Tetragonal Mg2AsCl from first principles

This crystal was modelled from Ca2AsCl (P4/mmm) by replacing Ca by Mg.

How was it computed?
The geometry is from r2SCAN (VASP, 520 eV cutoff) under symmetry constraints. Values from the hybrid HSE06 (VASP), PBEsol (VASP) and the machine-learned potential PET-MAD-S 1.6 follow a separate relaxation.

Computing times, on virtual CPUs of a shared Intel Xeon server
Method | k-points | One run
r2SCAN (VASP) | 9×9×7 | not given
r2SCAN (GPAW) | 9×9×7 | 2 min on 2 CPUs
PBEsol (VASP) | 9×9×7 | not given
rSCAN (VASP) | 9×9×7 | not given
MS0 (VASP) | 9×9×7 | not given
HSE06 (VASP) | 8×8×6 | not given
PET-MAD-S 1.6 | n/a | under 1 s on 1 CPU
One run is the wall time to compute the 4-atom cell from scratch, at fixed geometry with those k-points, plus any analysis of its bands, orbitals and charges, which differs between methods. HSE06 (VASP) takes its exact exchange from every second k-point along each axis.

The density of states is a broadened average over interpolated bands, and can be 20% or more from the value at the Fermi level itself.

What does the calculation predict?
Property | r2SCAN | HSE06 | PBEsol | PET-MAD-S 1.6
Band gap (eV) | 0.11 | 0.30 | 0.00 | n/a
Formation energy (eV/atom) | −1.106 | −1.023 | −0.946 | −1.115
Volume per atom (Å³) | 20.14 | 20.16 | 20.02 | 20.22
Bulk modulus (GPa) | n/a | n/a | 56 | 57
Density of states at E_F (states/eV per atom) | n/a | n/a | 0.11 | n/a
Shear modulus (GPa) | n/a | n/a | 35 | 37
Debye temperature from elasticity (K) | n/a | n/a | 396 | 410
Highest phonon at Γ (cm⁻¹) | n/a | n/a | 310 | 313

Local-orbital vdW-DF2 in the program SIESTA disagrees on the volume per atom, giving 22.46 Å³.

What is known of its stability?
At 0 K, PBEsol finds no imaginary vibration at the zone centre, though PET-MAD-S 1.6 finds it unstable, with imaginary vibration at the zone centre (down to 40i cm⁻¹).

Where are the atoms?
Tetragonal, P4/mmm (No. 123), with a = 3.942 Å, c = 5.183 Å
Cl 1c (1/2, 1/2, 0)
Mg 1a (0, 0, 0), 1d (1/2, 1/2, 1/2)
As 1b (0, 0, 1/2)